Ti2Rh3Co3 (P-4m2)

The starting structure is that of TiRh3 (Pm-3m), with half of the Rh replaced by Co in one ordered arrangement.

Method
Structure relaxed by PBE in the program VASP. Relaxed separately: the machine-learned potential PET-OMat-S.

Computing times, on virtual CPUs of a shared server
Method | k-points | One run
PBE (VASP) | 10×10×5 | 5.3 min on 4 CPUs
PET-OMat-S | n/a | under 1 s on 1 CPU
One run is the wall time to compute the 8-atom cell from scratch, at fixed geometry with those k-points, plus any analysis of its bands, orbitals and charges, which differs between methods.

The density of states is a broadened average over interpolated bands, and can be 20% or more from the value at the Fermi level itself. The spins were started parallel, and another order may lie lower.

Structure
The crystal is tetragonal (P-4m2). Its primitive cell in JSON:
{"lattice_angstrom": [[3.7182, 0.0, 0.0], [0.0, 3.7182, 0.0], [0.0, 0.0, 7.4776]], "species": ["Ti", "Ti", "Co", "Co", "Co", "Rh", "Rh", "Rh"], "fractional": [[0.0, 0.0, 0.0], [0.0, 0.0, 0.5], [0.0, 0.5, 0.2586], [0.5, 0.0, 0.7414], [0.5, 0.5, 0.5], [0.5, 0.0, 0.2591], [0.5, 0.5, 0.0], [0.0, 0.5, 0.7409]]}

Properties
Property | PBE | PET-OMat-S
Formation energy (eV/atom) | −0.432 | −0.447
Bulk modulus (GPa) | n/a | 188
Density of states within 0.4 eV of E_F (states/eV per atom) | 1.19 | n/a

Stability
At 0 K, PET-OMat-S finds no imaginary vibration in a supercell of 32 atoms.